Computed properties of Mg3Hg3Se4Te2 (P3m1)

Mg3Hg3Se4Te2 was derived from Mg3Cd3Se4Te2 (P3m1; itself made from CdSe by substitution) by replacing Cd by Hg.

How was it computed?
We optimised the atoms and lattice with plane-wave PBEsol in VASP, keeping the symmetry. For comparison we relaxed it with the hybrid HSE06 (VASP) and the machine-learned potential PET-OMAD-S+D3(BJ).

Computing times, on virtual CPUs of a shared Intel Xeon server
Method | k-points | One run
PBEsol (VASP) | 6×6×1 | not given
r2SCAN (GPAW) | 6×6×1 | 2.3 min on 4 CPUs
r2SCANh (VASP) | 4×4×1 | not given
HSE06 (VASP) | 4×4×1 | not given
PET-OMAD-S+D3(BJ) | n/a | under 1 s on 1 CPU
One run is the wall time to compute the 12-atom cell from scratch, at fixed geometry with those k-points, plus any analysis of its bands, orbitals and charges, which differs between methods. Semilocal runs correct the energies, forces and stresses of r2SCANh (VASP) and HSE06 (VASP) for a coarse k-mesh, and a single run's time leaves them out.

Spin-orbit coupling is left out of the properties listed below, though the crystal holds Hg and Te. The HSE06 k-mesh is coarse, which can put its gap about 0.1 eV off.

Where are the atoms?
The crystal is trigonal (P3m1). Its primitive cell in extended XYZ format, in Å:
12
Lattice="4.3893 0 0 -2.1947 3.8013 0 0 0 21.3026" pbc="T T T"
Mg 2.195 1.267 7.079
Mg 0 0 10.918
Mg 2.195 1.267 17.686
Se 2.195 1.267 4.499
Se 0 2.534 11.589
Se 2.195 1.267 15.116
Se 0 0 18.359
Hg 0 0 21.01
Hg 0 2.534 3.662
Hg 0 2.534 14.26
Te 0 2.534 0.84
Te 0 0 8.122

What is known of its stability?
At 0 K, PBEsol finds no imaginary vibration at the zone centre, though PET-OMAD-S+D3(BJ) finds a vibration that is very soft or unstable.

What does the calculation predict?
Property | Method and value
Band gap (eV) | PBEsol gives 0.00, HSE06 gives 0.46
Formation energy (eV/atom) | PBEsol gives −0.609, HSE06 gives −0.770, PET-OMAD-S+D3(BJ) gives −0.546
Volume per atom (Å³) | PBEsol gives 29.62, HSE06 gives 29.96, PET-OMAD-S+D3(BJ) gives 28.50
Bulk modulus (GPa) | PBEsol gives 45, PET-OMAD-S+D3(BJ) gives 47
Harmonic-mean electron mass (m_e) | HSE06 gives 0.080

It has no band gap in PBEsol.